Crystal record: La2TiCoS6 (Fm-3m)

La2TiCoS6 was built from La2TiFeS6 (Fm-3m; itself made from La2CoTiO6 by substitution) by replacing Fe by Co.

PBEsol: plane-wave DFT (VASP), gave the structure
SevenNet-l3i5: machine-learned potential, relaxed for itself

Computing times, on virtual CPUs of a shared server
Method | k-points | One run
PBEsol (VASP) | 6×6×6 | 3.5 min on 2 CPUs
HSE06 (VASP) | 3×3×3 | 31 min on 8 CPUs
SevenNet-l3i5 | n/a | under 1 s on 1 CPU
One run is the wall time to compute the 10-atom cell from scratch, at fixed geometry with those k-points, plus any analysis of its bands, orbitals and charges, which differs between methods.

A machine-learned potential finds that this structure, once disturbed, distorts and gains at least 121 meV per atom. The density of states is a broadened average over interpolated bands, and can be 20% or more from the value at the Fermi level itself. The formation energy's elemental references include the S8 molecule. The spins were started parallel, and another order may lie lower.

The crystal is cubic, Fm-3m (No. 225), with a = 9.103 Å. Its sites are S 24e (0, 0, 0.257); Ti 4a (0, 0, 0); Co 4b (0, 0, 1/2); La 8c (1/4, 1/4, 1/4).

Method | Formation energy (eV/atom) | Spin moment per atom (μB) | Volume per atom (Å³) | Density of states at E_F (states/eV per atom)
PBEsol | −1.423 | 0.08 | 18.86 | 0.27
SevenNet-l3i5 | −1.369 | n/a | 19.77 | n/a

It has no band gap in PBEsol, and the states at the Fermi level are mainly Co d and Ti d.

At 0 K, SevenNet-l3i5 finds it unstable, with imaginary vibration at the zone centre (down to 145i cm⁻¹).